Ti3Ir2NiAl3 (P-62m)

The starting structure is a calculated one from the Open Quantum Materials Database.

Our DFT code relaxed the cell in r2SCAN, with our DFT code's soft PAW datasets, plane waves to 500 eV, Gaussian smearing of 0.1 eV. That geometry also served for the hybrid HSE06 (our DFT code). A copy was also relaxed with PBEsol (our DFT code) and the machine-learned potential MACE-MPA-0.

Computing times, on virtual CPUs of a shared AMD EPYC server
Method | k-points | One run
r2SCAN (our DFT code) | 5×5×11 | 46 s on 1 CPU
PBEsol (our DFT code) | 5×5×11 | 25 s on 1 CPU
r2SCAN+rVV10 (VASP) | 5×5×11 | not given
HSE06 (our DFT code) | 5×5×10 | 75 s on 4 CPUs
MACE-MPA-0 | n/a | under 1 s on 1 CPU
One run is the wall time to compute the 9-atom cell from scratch, at fixed geometry with those k-points, plus any analysis of its bands, orbitals and charges, which differs between methods.

The properties listed below are for a state with no moment on Ni. HSE06 tends to make a metal's bands too wide and its moments too large, so a GGA is often nearer to measurement. The density of states is a broadened average over interpolated bands, and can be 20% or more from the value at the Fermi level itself.

Hexagonal, P-62m (No. 189), with a = 7.112 Å, c = 3.020 Å
Al 3g (0, 0.2632, 1/2)
Ti 3f (0, 0.6090, 0)
Ni 1a (0, 0, 0)
Ir 2d (1/3, 2/3, 1/2)

Property | r2SCAN | HSE06 | PBEsol | MACE-MPA-0
Formation energy (eV/atom) | −0.860 | n/a | −0.789 | −0.799
Volume per atom (Å³) | 14.70 | n/a | 14.50 | 14.83
Bulk modulus (GPa) | n/a | n/a | 183 | 147
Density of states at E_F (states/eV per atom) | 0.24 | 0.10 | 0.39 | n/a
Shear modulus (GPa) | n/a | n/a | 91 | 69
Debye temperature from elasticity (K) | n/a | n/a | 445 | 391
Highest phonon at Γ (cm⁻¹) | n/a | n/a | 372 | 295

It has no band gap in r2SCAN. It has none in HSE06 either.

At 0 K, PBEsol finds an imaginary vibration in a supercell of 144 atoms, which may only come from too few k-points.